Relaxed structures: LiCuIn2Se4

In LiCuIn2Se4, every Se atom was replaced by S or Te. Each began in the structure of LiCuIn2Se4, and the atoms and the lattice relaxed within its symmetry.

LiCuIn2Te4 (I-4), relaxed in PBE:
{"group": "I-4", "cell": {"a": 6.371, "c": 12.817}, "sites": [["Cu", "2c", 0, 0.5, 0.25], ["In", "2b", 0, 0, 0.5], ["In", "2d", 0, 0.5, 0.75], ["Li", "2a", 0, 0, 0], ["Te", "8g", 0.2268, 0.2598, 0.1292]]}

LiCuIn2S4 (I-4), held on the lattice of LiCuIn2Se4, relaxed in PBE:
{"group": "I-4", "cell": {"a": 5.929, "c": 11.897}, "sites": [["Cu", "2c", 0, 0.5, 0.25], ["In", "2b", 0, 0, 0.5], ["In", "2d", 0, 0.5, 0.75], ["Li", "2a", 0, 0, 0], ["S", "8g", 0.2343, 0.7454, 0.3681]]}
